Relaxed structures: ScIn3O6

In ScIn3O6, a fraction x of the In atoms was replaced by Ga. Every composition used one cell of 10 atoms with 3 of these sites, and the atoms and the lattice relaxed.

ScIn2GaO6 (R3), relaxed in LDA (VASP):
{"group": "R3", "cell": {"a": 5.288, "c": 14.085}, "sites": [["Ga", "3a", 0, 0, 0.648], ["In", "3a", 0, 0, 0.1407], ["In", "3a", 0, 0, 0.8612], ["O", "9b", 0.0151, 0.3753, 0.9193], ["O", "9b", 0.045, 0.6714, 0.4124], ["Sc", "3a", 0, 0, 0.3549]]}

ScInGa2O6 (R3), relaxed in LDA (VASP):
{"group": "R3", "cell": {"a": 5.175, "c": 13.632}, "sites": [["Ga", "3a", 0, 0, 0.1447], ["Ga", "3a", 0, 0, 0.6469], ["In", "3a", 0, 0, 0.8633], ["O", "9b", 0.0175, 0.6387, 0.4132], ["O", "9b", 0.0226, 0.3915, 0.9151], ["Sc", "3a", 0, 0, 0.3603]]}

ScGa3O6 (R3), relaxed in LDA (VASP):
{"group": "R3", "cell": {"a": 5.039, "c": 13.529}, "sites": [["Ga", "3a", 0, 0, 0.1462], ["Ga", "3a", 0, 0, 0.3567], ["Ga", "3a", 0, 0, 0.8533], ["O", "9b", 0.026, 0.3565, 0.4187], ["O", "9b", 0.0483, 0.6866, 0.9156], ["Sc", "3a", 0, 0, 0.6407]]}
